Computed properties of AlRh7Ni6Ag2 (I-42m)

This crystal was derived from Co4Ni3Ag (P-4m2; itself made from Ni by substitution) by replacing Co by Al, then replacing 87.5% of the Al by Rh in an ordered pattern.

Method
The geometry is from PBEsol (VASP, 450 eV cutoff) under symmetry constraints. Single-point runs followed with r2SCAN (VASP). Values from the machine-learned potential MACE-MPA-0 follow a separate relaxation.

Computing times, on virtual CPUs of a shared Intel Xeon server
Method | k-points | One run
PBEsol (VASP) | 6×6×6 | 3 min on 6 CPUs
r2SCAN (VASP) | 6×6×6 | 5 min on 12 CPUs
MACE-MPA-0 | n/a | under 1 s on 1 CPU
One run is the wall time to compute the 16-atom cell from scratch, at fixed geometry with those k-points, plus any analysis of its bands, orbitals and charges, which differs between methods.

The properties listed below are for a state with no moment on Ni. The density of states is a broadened average over interpolated bands, and can be 20% or more from the value at the Fermi level itself.

Structure
The crystal is tetragonal (I-42m). Its primitive cell in POSCAR format:
AlRh7Ni6Ag2
1.0
0 0 5.2127
0 -5.2127 0
7.4944 2.6063 -2.6063
Rh Al Ni Ag
7 1 6 2
Direct
0.25 0.75 0.5
0.75 0.25 0.5
0.25 0.25 0.5
0.6257 0.12 0.7456
0.12 0.6257 0.7456
0.8743 0.8743 0.2544
0.38 0.38 0.2544
0.75 0.75 0.5
0.3762 0.8793 0.2554
0.8793 0.3762 0.2554
0.1238 0.1238 0.7446
0.6207 0.6207 0.7446
0 0.5 0
0.5 0 0
0.0001 0.0001 0.0001
0.4999 0.4999 0.9999

Properties
Property | PBEsol | MACE-MPA-0 | r2SCAN
Formation energy (eV/atom) | −0.001 | 0.009 | n/a
Volume per atom (Å³) | 12.73 | 13.43 | n/a
Bulk modulus (GPa) | n/a | 189 | n/a
Density of states within 0.4 eV of E_F (states/eV per atom) | 1.33 | n/a | 1.22

It has no band gap in PBEsol, and the states at the Fermi level are mainly Rh d and Ni d.

Stability
At 0 K, MACE-MPA-0 finds no imaginary vibration in a supercell of 64 atoms. Its PBEsol energy of mixing from Al4Ni3Ag and Rh4Ni3Ag in the P-4m2 structure is −80 meV/atom.